Relaxed structures: ZnTe

Films of ZnTe with (110) faces were cut to different thicknesses. Each has the bulk's composition, and bare surfaces. The in-plane lattice was held at the bulk's, and all atoms relaxed.

The (110) surface of ZnTe (F-43m), 4.4 Å film, relaxed in PBE (VASP):
4
Lattice="6.1804 0 0 0 4.3702 0 0 0 15.179" pbc="T T F"
Te 4.408 0 6.273
Zn 3.317 2.185 7.252
Zn 0.227 0 7.927
Te 1.318 2.185 8.906

The (110) surface of ZnTe (F-43m), 6.5 Å film, relaxed in PBE (VASP):
6
Lattice="6.1804 0 0 0 4.3702 0 0 0 17.3579" pbc="T T F"
Te 4.621 0 6.327
Zn 3.343 2.185 6.977
Zn 5.914 0 8.679
Te 1.335 2.185 8.679
Zn 3.343 2.185 10.381
Te 4.621 0 11.031

The (110) surface of ZnTe (F-43m), 8.7 Å film, relaxed in PBE (VASP):
8
Lattice="6.1804 0 0 0 4.3702 0 0 0 19.5369" pbc="T T F"
Te 4.621 0 6.278
Zn 3.401 2.185 7.052
Zn 6.023 0 8.528
Te 1.406 2.185 8.748
Te 4.496 0 10.789
Zn 2.933 2.185 11.009
Zn 0.311 0 12.485
Te 1.53 2.185 13.259

The (110) surface of ZnTe (F-43m), 10.9 Å film, relaxed in PBE (VASP):
10
Lattice="6.1804 0 0 0 4.3702 0 0 0 21.7158" pbc="T T F"
Te 4.668 0 6.301
Zn 3.428 2.185 7.019
Zn 6.033 0 8.586
Te 1.417 2.185 8.69
Te 4.552 0 10.858
Zn 2.985 2.185 10.858
Te 1.417 2.185 13.026
Zn 6.033 0 13.13
Zn 3.428 2.185 14.697
Te 4.668 0 15.415
